Crystal record: Sb4SSeTe4 (Pm)

The starting structure is that of Sb2SeTe2 (R3m), with 1/2 of the Se replaced by S in one ordered arrangement.

Method
We optimised the atoms and lattice with plane-wave PBE+D3(BJ) in VASP, keeping the symmetry. We then ran the hybrid HSE06@PBE (GPAW) on the result. For comparison we relaxed it with the machine-learned potential PET-OMat-S+D3(BJ).

Computing times, on virtual CPUs of a shared server
Method | k-points | One run
PBE+D3(BJ) (VASP) | 4×6×3 | not given
r2SCAN+D4 (VASP) | 4×6×3 | not given
HSE06@PBE (GPAW) | 2×3×2 | 3.2 min on 2 CPUs
PET-OMat-S+D3(BJ) | n/a | under 1 s on 1 CPU
One run is the wall time to compute the 10-atom cell from scratch, at fixed geometry with those k-points, plus any analysis of its bands, orbitals and charges, which differs between methods.

Spin-orbit coupling is left out of the properties listed below, though the crystal holds Te. The formation energy's elemental references include the S8 molecule.

Structure
data_Sb4SSeTe4
_symmetry_space_group_name_H-M 'Pm'
_symmetry_Int_Tables_number 6
_cell_length_a 7.218
_cell_length_b 4.167
_cell_length_c 9.971
_cell_angle_alpha 90
_cell_angle_beta 103.79
_cell_angle_gamma 90
loop_
_atom_site_label
_atom_site_fract_x
_atom_site_fract_y
_atom_site_fract_z
S1 0.7213 0.5 0.6497
Se1 0.2103 0 0.632
Sb1 0.401 0 0.2017
Sb2 0.6014 0 0.7863
Sb3 0.8982 0.5 0.203
Sb4 0.0882 0.5 0.7841
Te1 0.791 0 0.3845
Te2 0.9969 0 0.9908
Te3 0.2953 0.5 0.3822
Te4 0.4965 0.5 0.9857

Properties
Property | Method and value
Band gap (eV) | PBE+D3(BJ) gives 0.36, HSE06@PBE gives 0.55
Formation energy (eV/atom) | PBE+D3(BJ) gives −0.166, PET-OMat-S+D3(BJ) gives −0.166
Volume per atom (Å³) | PBE+D3(BJ) gives 29.13, PET-OMat-S+D3(BJ) gives 29.44
Bulk modulus (GPa) | PET-OMat-S+D3(BJ) gives 33

In PBE+D3(BJ) the gap is nearly direct.

Stability
At 0 K, PET-OMat-S+D3(BJ) finds no imaginary vibration in a supercell of 80 atoms.